Relaxed structures: GaAlN2

In strained GaAlN2, one Al atom in 8 (site 2 of 2) was replaced by Si or Ge. All runs used one cell of 32 atoms, in which the atoms and the lattice normal to the strained plane relaxed.

Si substituting for Al (site 2 of 2) in GaAlN2 (P3m1), under +1.6% of biaxial strain in the (0001) plane, 1 in 8, relaxed in PBEsol (VASP):
{"group": "P3m1", "cell": {"a": 6.394, "c": 10.117}, "sites": [["Al", "1a", 0, 0, 0.4993], ["Al", "3d", 0.1653, 0.3305, 0.2549], ["Al", "3d", 0.501, 0.002, 0.5], ["Ga", "1a", 0, 0, 0.0029], ["Ga", "1c", "2/3", "1/3", 0.7498], ["Ga", "3d", 0.0024, 0.5012, 0.0048], ["Ga", "3d", 0.1668, 0.3336, 0.7484], ["N", "1a", 0, 0, 0.311], ["N", "1a", 0, 0, 0.8091], ["N", "1c", "2/3", "1/3", 0.0779], ["N", "1c", "2/3", "1/3", 0.555], ["N", "3d", 0.1666, 0.3332, 0.0687], ["N", "3d", 0.1673, 0.3346, 0.5501], ["N", "3d", 0.5002, 0.0005, 0.8115], ["N", "3d", 0.5102, 0.0204, 0.3085], ["Si", "1c", "2/3", "1/3", 0.2538]]}

Ge substituting for Al (site 2 of 2) in GaAlN2 (P3m1), under +1.6% of biaxial strain in the (0001) plane, 1 in 8, relaxed in PBEsol (VASP):
{"group": "P3m1", "cell": {"a": 6.394, "c": 10.176}, "sites": [["Al", "1a", 0, 0, 0.4995], ["Al", "3d", 0.0026, 0.5013, 0.5012], ["Al", "3d", 0.1666, 0.3332, 0.2545], ["Ga", "1a", 0, 0, 0.0041], ["Ga", "1c", "2/3", "1/3", 0.7482], ["Ga", "3d", 0.0034, 0.5017, 0.002], ["Ga", "3d", 0.166, 0.3321, 0.7485], ["Ge", "1c", "2/3", "1/3", 0.255], ["N", "1a", 0, 0, 0.3111], ["N", "1a", 0, 0, 0.8117], ["N", "1c", "2/3", "1/3", 0.0638], ["N", "1c", "2/3", "1/3", 0.5533], ["N", "3d", 0.0005, 0.5002, 0.8097], ["N", "3d", 0.0077, 0.5038, 0.3128], ["N", "3d", 0.1659, 0.3318, 0.5547], ["N", "3d", 0.1667, 0.3335, 0.0677]]}
